Relaxed structures: RbIBr2

A uniaxial stress strained RbIBr2 along [0001]. Positive strain is tensile. Indices refer to the conventional cell of the ordered crystal (R-3m). The atoms and the rest of the lattice relaxed, so that the only stress is the imposed one.

RbIBr2 (R-3m), relaxed in LDA (GPAW):
{"group": "R-3m", "cell": {"a": 5.392, "c": 23.296}, "sites": [["Br", "6c", 0, 0, 0.3842], ["I", "3b", 0, 0, 0.5], ["Rb", "3a", 0, 0, 0]]}

RbIBr2 (R-3m), relaxed in MS1 (VASP):
{"group": "R-3m", "cell": {"a": 5.653, "c": 24.477}, "sites": [["Br", "6c", 0, 0, 0.3889], ["I", "3b", 0, 0, 0.5], ["Rb", "3a", 0, 0, 0]]}

RbIBr2 (R-3m), -1.2% uniaxial strain along [0001], relaxed in HSE06 (our DFT code):
{"group": "R-3m", "cell": {"a": 5.655, "c": 24.135}, "sites": [["Br", "6c", 0, 0, 0.388], ["I", "3b", 0, 0, 0.5], ["Rb", "3a", 0, 0, 0]]}

RbIBr2 (R-3m), -1.2% uniaxial strain along [0001], relaxed in PBEsol (our DFT code):
{"group": "R-3m", "cell": {"a": 5.607, "c": 23.395}, "sites": [["Br", "6c", 0, 0, 0.3843], ["I", "3b", 0, 0, 0.5], ["Rb", "3a", 0, 0, 0]]}

RbIBr2 (R-3m), -1.2% uniaxial strain along [0001], relaxed in r2SCAN (our DFT code):
{"group": "R-3m", "cell": {"a": 5.625, "c": 23.968}, "sites": [["Br", "6c", 0, 0, 0.3863], ["I", "3b", 0, 0, 0.5], ["Rb", "3a", 0, 0, 0]]}

RbIBr2 (R-3m), -1.2% uniaxial strain along [0001], relaxed in LDA (GPAW):
{"group": "R-3m", "cell": {"a": 5.426, "c": 23.022}, "sites": [["Br", "6c", 0, 0, 0.3829], ["I", "3b", 0, 0, 0.5], ["Rb", "3a", 0, 0, 0]]}

RbIBr2 (R-3m), -1.2% uniaxial strain along [0001], relaxed in MS1 (VASP):
{"group": "R-3m", "cell": {"a": 5.689, "c": 24.184}, "sites": [["Br", "6c", 0, 0, 0.3876], ["I", "3b", 0, 0, 0.5], ["Rb", "3a", 0, 0, 0]]}

RbIBr2 (R-3m), +1.2% uniaxial strain along [0001], relaxed in HSE06 (our DFT code):
{"group": "R-3m", "cell": {"a": 5.585, "c": 24.721}, "sites": [["Br", "6c", 0, 0, 0.3905], ["I", "3b", 0, 0, 0.5], ["Rb", "3a", 0, 0, 0]]}

RbIBr2 (R-3m), +1.2% uniaxial strain along [0001], relaxed in PBEsol (our DFT code):
{"group": "R-3m", "cell": {"a": 5.543, "c": 23.964}, "sites": [["Br", "6c", 0, 0, 0.3869], ["I", "3b", 0, 0, 0.5], ["Rb", "3a", 0, 0, 0]]}

RbIBr2 (R-3m), +1.2% uniaxial strain along [0001], relaxed in r2SCAN (our DFT code):
{"group": "R-3m", "cell": {"a": 5.552, "c": 24.551}, "sites": [["Br", "6c", 0, 0, 0.3889], ["I", "3b", 0, 0, 0.5], ["Rb", "3a", 0, 0, 0]]}

RbIBr2 (R-3m), +1.2% uniaxial strain along [0001], relaxed in LDA (GPAW):
{"group": "R-3m", "cell": {"a": 5.357, "c": 23.582}, "sites": [["Br", "6c", 0, 0, 0.3856], ["I", "3b", 0, 0, 0.5], ["Rb", "3a", 0, 0, 0]]}

RbIBr2 (R-3m), +1.2% uniaxial strain along [0001], relaxed in MS1 (VASP):
{"group": "R-3m", "cell": {"a": 5.617, "c": 24.771}, "sites": [["Br", "6c", 0, 0, 0.3901], ["I", "3b", 0, 0, 0.5], ["Rb", "3a", 0, 0, 0]]}

RbIBr2 (R-3m), +2.4% uniaxial strain along [0001], relaxed in HSE06 (our DFT code):
{"group": "R-3m", "cell": {"a": 5.551, "c": 25.015}, "sites": [["Br", "6c", 0, 0, 0.3917], ["I", "3b", 0, 0, 0.5], ["Rb", "3a", 0, 0, 0]]}

RbIBr2 (R-3m), +2.4% uniaxial strain along [0001], relaxed in PBEsol (our DFT code):
{"group": "R-3m", "cell": {"a": 5.51, "c": 24.248}, "sites": [["Br", "6c", 0, 0, 0.3882], ["I", "3b", 0, 0, 0.5], ["Rb", "3a", 0, 0, 0]]}

RbIBr2 (R-3m), +2.4% uniaxial strain along [0001], relaxed in r2SCAN (our DFT code):
{"group": "R-3m", "cell": {"a": 5.517, "c": 24.842}, "sites": [["Br", "6c", 0, 0, 0.3901], ["I", "3b", 0, 0, 0.5], ["Rb", "3a", 0, 0, 0]]}

RbIBr2 (R-3m), +2.4% uniaxial strain along [0001], relaxed in LDA (GPAW):
{"group": "R-3m", "cell": {"a": 5.321, "c": 23.861}, "sites": [["Br", "6c", 0, 0, 0.3869], ["I", "3b", 0, 0, 0.5], ["Rb", "3a", 0, 0, 0]]}

RbIBr2 (R-3m), +2.4% uniaxial strain along [0001], relaxed in MS1 (VASP):
{"group": "R-3m", "cell": {"a": 5.581, "c": 25.065}, "sites": [["Br", "6c", 0, 0, 0.3914], ["I", "3b", 0, 0, 0.5], ["Rb", "3a", 0, 0, 0]]}

RbIBr2 (R-3m), +2.4% uniaxial strain along [0001], other dimensions held, relaxed in HSE06 (our DFT code):
{"group": "R-3m", "cell": {"a": 5.621, "c": 25.015}, "sites": [["Br", "6c", 0, 0, 0.3916], ["I", "3b", 0, 0, 0.5], ["Rb", "3a", 0, 0, 0]]}

RbIBr2 (R-3m), +2.4% uniaxial strain along [0001], other dimensions held, relaxed in PBEsol (our DFT code):
{"group": "R-3m", "cell": {"a": 5.575, "c": 24.248}, "sites": [["Br", "6c", 0, 0, 0.3881], ["I", "3b", 0, 0, 0.5], ["Rb", "3a", 0, 0, 0]]}

RbIBr2 (R-3m), +2.4% uniaxial strain along [0001], other dimensions held, relaxed in r2SCAN (our DFT code):
{"group": "R-3m", "cell": {"a": 5.589, "c": 24.842}, "sites": [["Br", "6c", 0, 0, 0.3899], ["I", "3b", 0, 0, 0.5], ["Rb", "3a", 0, 0, 0]]}

RbIBr2 (R-3m), +2.4% uniaxial strain along [0001], other dimensions held, relaxed in LDA (GPAW):
{"group": "R-3m", "cell": {"a": 5.392, "c": 23.861}, "sites": [["Br", "6c", 0, 0, 0.3866], ["I", "3b", 0, 0, 0.5], ["Rb", "3a", 0, 0, 0]]}

RbIBr2 (R-3m), +2.4% uniaxial strain along [0001], other dimensions held, relaxed in MS1 (VASP):
{"group": "R-3m", "cell": {"a": 5.652, "c": 25.065}, "sites": [["Br", "6c", 0, 0, 0.3912], ["I", "3b", 0, 0, 0.5], ["Rb", "3a", 0, 0, 0]]}
